Crystal record: AsNS2Cl6 (Immm)

AsNS2Cl6 was derived from SbNS2Cl6 (Immm) by replacing Sb by As.

We optimised the atoms and lattice with plane-wave HSE06+D3 in VASP, keeping the symmetry. We then ran G0W0@HSE06 (VASP) on the result. For comparison we relaxed it with r2SCAN+D3(BJ) (VASP).

Computing times, on virtual CPUs of a shared Intel Xeon server
Method | k-points | One run
HSE06+D3 (VASP) | 3×3×3 | 5.7 min on 8 CPUs
r2SCAN+D3(BJ) (VASP) | 5×5×5 | 5.6 min on 1 CPU
TASK (VASP) | 5×5×5 | 4.3 min on 1 CPU
G0W0@HSE06 (VASP) | 2×2×2 | 16 min on 16 CPUs
evGW0@r2SCAN (VASP) | 2×2×2 | 25 min on 16 CPUs
One run is the wall time to compute the 10-atom cell from scratch, at fixed geometry with those k-points, plus any analysis of its bands, orbitals and charges, which differs between methods. Semilocal runs correct the energies, forces and stresses of HSE06+D3 (VASP) for a coarse k-mesh, and a single run's time leaves them out.

The G0W0@HSE06 gap is rough, as its basis and k-mesh aren't fully converged. The formation energy's elemental references include the S8 molecule. HSE06+D3 (VASP): In tests on layered crystals, this functional mostly had a layer's own lattice within 1%, but put the layers 2 to 3% too far apart. The HSE06+D3 k-mesh is coarse, which can put its gap about 0.05 eV off.

{"space_group": "Immm (No. 71)", "abc_angstrom": [7.059, 7.819, 9.372], "angles": [90, 90, 90], "sites": [["N", "2c", 0, 0, 0.5], ["S", "4h", 0, 0.1886, 0.5], ["Cl", "4g", 0, 0.2864, 0], ["Cl", "8m", 0.2269, 0, 0.1689], ["As", "2a", 0, 0, 0]]}

As has 6 Cl at 2.24 to 2.25 Å.

Property | HSE06+D3 | G0W0@HSE06 | r2SCAN+D3(BJ)
Band gap (eV) | 2.31 | 3.90 | 1.01
Formation energy (eV/atom) | n/a | n/a | −0.363
Volume per atom (Å³) | 25.86 | n/a | 23.92
Harmonic-mean electron mass (m_e) | 0.749 | n/a | 0.621

In HSE06+D3 the gap is direct; the valence edge is mainly Cl p; the conduction edge is mainly Cl p and As s. The self-consistent evGW0@r2SCAN in the program VASP gives a band gap of 3.86 eV. The machine-learned potential PET-OMAD-S+D3(BJ) disagrees on the volume per atom, giving 22.07 Å³.

At 0 K, the machine-learned potential PET-OMAD-S+D3(BJ) finds almost no stiffness against one strain.